Mg2PdSi2 (P4/mbm)

This crystal was modelled from Mg2IrSi2 (P4/mbm) by replacing Ir by Pd.

Structure relaxed by r2SCAN in our DFT code. Relaxed separately: the hybrid HSE06 (our DFT code), PBEsol (our DFT code) and the machine-learned potential PET-OMAD-S.

Computing times, on virtual CPUs of a shared AMD EPYC server
Method | k-points | One run
r2SCAN (our DFT code) | 5×5×8 | 33 s on 1 CPU
r2SCAN (VASP) | 5×5×8 | not given
PBEsol (our DFT code) | 5×5×8 | 28 s on 1 CPU
r2SCAN+SOC (our DFT code) | 5×5×8 | 49 s on 2 CPUs
mBEEF (VASP) | 5×5×8 | not given
HSE06 (our DFT code) | 5×5×8 | 58 s on 4 CPUs
PET-OMAD-S | n/a | under 1 s on 1 CPU
One run is the wall time to compute the 10-atom cell from scratch, at fixed geometry with those k-points, plus any analysis of its bands, orbitals and charges, which differs between methods.

HSE06 tends to make a metal's bands too wide and its moments too large, so a GGA is often nearer to measurement. The density of states is a broadened average over interpolated bands, and can be 20% or more from the value at the Fermi level itself.

{"space_group": "P4/mbm (No. 127)", "abc_angstrom": [6.293, 6.293, 4.226], "angles": [90, 90, 90], "sites": [["Mg", "4g", 0.3253, 0.1747, 0], ["Si", "4h", 0.134, 0.366, 0.5], ["Pd", "2b", 0, 0, 0.5]]}

At 0 K, PET-OMAD-S finds no imaginary vibration in a supercell of 80 atoms.

Formation energy (eV/atom): r2SCAN gives −0.359, HSE06 gives −0.412, PBEsol gives −0.398, PET-OMAD-S gives −0.419
Volume per atom (Å³): r2SCAN gives 16.74, HSE06 gives 16.73, PBEsol gives 16.63, PET-OMAD-S gives 16.50
Bulk modulus (GPa): PET-OMAD-S gives 93
Density of states at E_F (states/eV per atom): r2SCAN gives 0.30, HSE06 gives 0.26, PBEsol gives 0.35
Highest phonon at Γ (cm⁻¹): PBEsol gives 429, PET-OMAD-S gives 422

It has no band gap in r2SCAN. It has none in HSE06 either.